Monoclinic YScAu4 from first principles

YScAu4 was built from YScAg4 (C2/m) by replacing Ag by Au.

The geometry is from PBEsol (our DFT code, 420 eV cutoff) under symmetry constraints. Values from the hybrid HSE06 (our DFT code), the machine-learned potential PET-OMat-S and r2SCAN (our DFT code) follow a separate relaxation.

Computing times, on virtual CPUs of a shared AMD EPYC server
Method | k-points | One run
PBEsol (our DFT code) | 11×11×6 | 89 s on 1 CPU
r2SCAN (our DFT code) | 11×11×6 | 74 s on 1 CPU
HSE06 (our DFT code) | 9×9×5 | 87 s on 8 CPUs
RPA@r2SCAN (VASP) | n/a | not given
PET-OMat-S | n/a | under 1 s on 1 CPU
One run is the wall time to compute the 6-atom cell from scratch, at fixed geometry with those k-points, plus any analysis of its bands, orbitals and charges, which differs between methods. The RPA's time for a cell covers about twenty starts of its program, on the primitive cell and several k-meshes, which count as one run.

HSE06 tends to make a metal's bands too wide and its moments too large, so a GGA is often nearer to measurement. The density of states is a broadened average over interpolated bands, and can be 20% or more from the value at the Fermi level itself.

Property | Method and value
Formation energy (eV/atom) | PBEsol gives −0.854, HSE06 gives −0.875, PET-OMat-S gives −0.852, r2SCAN gives −0.899
Volume per atom (Å³) | PBEsol gives 19.03, HSE06 gives 19.64, PET-OMat-S gives 19.98, r2SCAN gives 19.61
Bulk modulus (GPa) | PBEsol gives 125, PET-OMat-S gives 106, r2SCAN gives 117
Density of states at E_F (states/eV per atom) | PBEsol gives 0.36, HSE06 gives 0.30, r2SCAN gives 0.35
Shear modulus (GPa) | PBEsol gives 50, PET-OMat-S gives 43, r2SCAN gives 46
Debye temperature from elasticity (K) | PBEsol gives 240, PET-OMat-S gives 226, r2SCAN gives 234
Highest phonon at Γ (cm⁻¹) | PBEsol gives 237, HSE06 gives 238, PET-OMat-S gives 219, r2SCAN gives 233

It has no band gap in PBEsol. It has none in HSE06 either.

At 0 K, PBEsol finds no imaginary vibration at the zone centre. The RPA's numerical error is about 5 meV per atom in a crystal with a clear gap and 15 in one without, or at times three times that, so it doesn't resolve smaller differences. In RPA@r2SCAN (VASP), at the PBEsol geometry and so with some strain energy, this crystal's formation energy from the elements is −0.851 eV/atom.

data_YScAu4
_symmetry_space_group_name_H-M 'C2/m'
_symmetry_Int_Tables_number 12
_cell_length_a 9.501
_cell_length_b 3.593
_cell_length_c 7.213
_cell_angle_alpha 90
_cell_angle_beta 111.94
_cell_angle_gamma 90
loop_
_atom_site_label
_atom_site_fract_x
_atom_site_fract_y
_atom_site_fract_z
Sc1 0 0 0.5
Y1 0 0 0
Au1 0.3353 0 0.6571
Au2 0.3363 0 0.1817